Relaxed structures: Y7Pd2S2

Films of Y7Pd2S2 with (010) faces were cut to different thicknesses. Each has the bulk's composition, and bare surfaces. Indices refer to the conventional cell of the ordered crystal (Imm2). The in-plane lattice was held at the bulk's, and all atoms relaxed.

Y7Pd2S2 (Imm2), relaxed in PBEsol:
{"group": "Imm2", "cell": {"a": 3.802, "b": 14.9, "c": 9.119}, "sites": [["Pd", "4d", 0, 0.2392, 0.9073], ["S", "2a", 0, 0, 0.6515], ["S", "2b", 0, 0.5, 0.741], ["Y", "2a", 0, 0, 0.9973], ["Y", "4d", 0, 0.114, 0.3975], ["Y", "4d", 0, 0.319, 0.6083], ["Y", "4d", 0, 0.37, 0.236]]}

The (010) surface of Y7Pd2S2 (Imm2), 7.4 Å film, relaxed in r2SCAN:
11
Lattice="3.8464 0 0 0 9.3777 0 0 0 20.1263" pbc="T T F"
Y 0 5.765 6.941
Pd 1.923 3.93 7.342
Y 0 2.129 8.219
Y 1.923 8.346 8.315
S 1.923 1.076 10.063
Y 1.923 4.885 10.063
S 0 7.039 10.063
Y 1.923 8.346 11.811
Y 0 2.129 11.908
Pd 1.923 3.93 12.784
Y 0 5.765 13.185

The (010) surface of Y7Pd2S2 (Imm2), 7.4 Å film, relaxed in PBEsol:
11
Lattice="3.8021 0 0 0 9.1185 0 0 0 20.1263" pbc="T T F"
Y 0 5.663 7.17
Pd 1.901 3.784 7.283
Y 0 2.021 8.225
Y 1.901 8.154 8.391
S 1.901 1.201 10.063
Y 1.901 4.613 10.063
S 0 6.806 10.063
Y 1.901 8.154 11.735
Y 0 2.021 11.902
Pd 1.901 3.784 12.843
Y 0 5.663 12.956

The (010) surface of Y7Pd2S2 (Imm2), 14.9 Å film, relaxed in r2SCAN:
22
Lattice="3.8464 0 0 0 9.3777 0 0 0 27.5749" pbc="T T F"
Y 0 5.835 6.995
Pd 1.923 3.911 7.201
Y 1.923 8.502 8.155
Y 0 2.198 8.27
S 0 7.056 9.829
Y 1.923 4.866 9.921
S 1.923 1.167 10.1
Y 1.923 8.297 11.732
Y 0 2.21 11.974
Y 0 5.588 12.798
Pd 1.923 3.712 13.68
Pd 0 8.4 13.895
Y 1.923 0.899 14.777
Y 1.923 6.899 15.601
Y 0 3.608 15.843
S 0 5.856 17.475
Y 0 0.177 17.653
S 1.923 2.367 17.746
Y 1.923 6.886 19.305
Y 0 3.813 19.42
Pd 0 8.599 20.374
Y 1.923 1.146 20.58

The (010) surface of Y7Pd2S2 (Imm2), 14.9 Å film, relaxed in PBEsol:
22
Lattice="3.8021 0 0 0 9.1185 0 0 0 27.5749" pbc="T T F"
Pd 1.901 3.745 7.211
Y 0 5.676 7.21
Y 0 2.059 8.316
Y 1.901 8.251 8.321
S 0 6.801 9.944
Y 1.901 4.594 9.978
S 1.901 1.283 10.175
Y 1.901 8.119 11.736
Y 0 2.133 12.044
Y 0 5.501 12.736
Pd 1.901 3.703 13.659
Pd 0 8.263 13.915
Y 1.901 0.942 14.839
Y 1.901 6.692 15.531
Y 0 3.56 15.839
S 0 5.842 17.4
Y 0 0.035 17.597
S 1.901 2.242 17.631
Y 0 3.692 19.253
Y 1.901 6.618 19.259
Y 1.901 1.117 20.365
Pd 0 8.304 20.364

The (010) surface of Y7Pd2S2 (Imm2), 22.3 Å film, relaxed in r2SCAN:
33
Lattice="3.8464 0 0 0 9.3777 0 0 0 35.0234" pbc="T T F"
Y 0 5.869 6.945
Pd 1.923 3.942 7.155
Y 1.923 8.54 8.105
Y 0 2.233 8.233
S 0 7.093 9.783
Y 1.923 4.911 9.869
S 1.923 1.192 10.055
Y 1.923 8.33 11.684
Y 0 2.249 11.932
Y 0 5.642 12.732
Pd 1.923 3.774 13.608
Pd 0 8.381 13.886
Y 1.923 0.913 14.719
Y 1.923 6.882 15.586
Y 0 3.632 15.746
Y 0 0.025 17.512
S 1.923 2.238 17.512
S 0 5.904 17.512
Y 0 3.632 19.278
Y 1.923 6.882 19.438
Y 1.923 0.913 20.304
Pd 0 8.381 21.138
Pd 1.923 3.774 21.415
Y 0 5.642 22.291
Y 0 2.249 23.092
Y 1.923 8.33 23.339
S 1.923 1.192 24.968
Y 1.923 4.911 25.155
S 0 7.093 25.24
Y 0 2.233 26.79
Y 1.923 8.54 26.918
Pd 1.923 3.942 27.868
Y 0 5.869 28.079

The (010) surface of Y7Pd2S2 (Imm2), 22.3 Å film, relaxed in PBEsol:
33
Lattice="3.8021 0 0 0 9.1185 0 0 0 35.0234" pbc="T T F"
Pd 1.901 3.766 7.207
Y 0 5.697 7.201
Y 0 2.083 8.313
Y 1.901 8.273 8.32
S 0 6.825 9.945
Y 1.901 4.626 9.974
S 1.901 1.293 10.171
Y 1.901 8.134 11.736
Y 0 2.156 12.033
Y 0 5.523 12.737
Pd 1.901 3.724 13.658
Pd 0 8.226 13.948
Y 1.901 0.944 14.815
Y 1.901 6.67 15.57
Y 0 3.587 15.814
S 1.901 2.145 17.512
S 0 5.913 17.512
Y 0 9.042 17.512
Y 0 3.587 19.21
Y 1.901 6.67 19.454
Y 1.901 0.944 20.208
Pd 0 8.226 21.075
Pd 1.901 3.724 21.365
Y 0 5.523 22.287
Y 0 2.156 22.99
Y 1.901 8.134 23.288
S 1.901 1.293 24.852
Y 1.901 4.626 25.049
S 0 6.825 25.079
Y 0 2.083 26.71
Y 1.901 8.273 26.703
Pd 1.901 3.766 27.816
Y 0 5.697 27.822
